Relaxed structures: PtNi2

In PtNi2, the spins of the Ni atoms were started parallel, alternating in sign from one plane of Ni to the next, or absent. Indices refer to the conventional cell of the ordered crystal (P21/m). On the cubic axes of the simpler crystal in which Ni and Pt aren't told apart, (010) is of the type {110}. The atoms, the lattice and the sizes of the moments relaxed in each state.

PtNi2 (P21/m), spins ferromagnetic, relaxed in PBE (VASP):
{"group": "P2_1/m", "cell": {"a": 4.471, "b": 2.673, "c": 6.373, "beta": 90.26}, "sites": [["Ni", "2e", 0.0887, 0.25, 0.6724], ["Ni", "2e", 0.2381, 0.75, 0.9956], ["Pt", "2e", 0.406, 0.25, 0.3215]]}

PtNi2 (P21/m), spins ferromagnetic, relaxed in r2SCAN (VASP):
{"group": "P2_1/m", "cell": {"a": 4.439, "b": 2.663, "c": 6.328, "beta": 90.27}, "sites": [["Ni", "2e", 0.0898, 0.25, 0.6729], ["Ni", "2e", 0.2348, 0.75, 0.996], ["Pt", "2e", 0.4055, 0.25, 0.3198]]}

PtNi2 (P21/m), spins ferromagnetic, relaxed in LDA (SIESTA):
{"group": "P2_1/m", "cell": {"a": 4.36, "b": 2.616, "c": 6.216, "beta": 90.68}, "sites": [["Ni", "2e", 0.088, 0.25, 0.6704], ["Ni", "2e", 0.237, 0.75, 0.9934], ["Pt", "2e", 0.406, 0.25, 0.3205]]}

PtNi2 (P21/m), no spin, relaxed in PBE (VASP):
{"group": "P2_1/m", "cell": {"a": 4.45, "b": 2.673, "c": 6.354, "beta": 90.58}, "sites": [["Ni", "2e", 0.0878, 0.25, 0.6725], ["Ni", "2e", 0.2391, 0.75, 0.9963], ["Pt", "2e", 0.4071, 0.25, 0.3217]]}

PtNi2 (P21/m), no spin, relaxed in r2SCAN (VASP):
{"group": "P2_1/m", "cell": {"a": 4.395, "b": 2.662, "c": 6.278, "beta": 90.62}, "sites": [["Ni", "2e", 0.0886, 0.25, 0.6735], ["Ni", "2e", 0.2373, 0.75, 0.9964], ["Pt", "2e", 0.4062, 0.25, 0.3207]]}

PtNi2 (P21/m), no spin, relaxed in LDA (SIESTA):
{"group": "P2_1/m", "cell": {"a": 4.342, "b": 2.62, "c": 6.197, "beta": 91.07}, "sites": [["Ni", "2e", 0.0873, 0.25, 0.6707], ["Ni", "2e", 0.2379, 0.75, 0.994], ["Pt", "2e", 0.4067, 0.25, 0.3205]]}
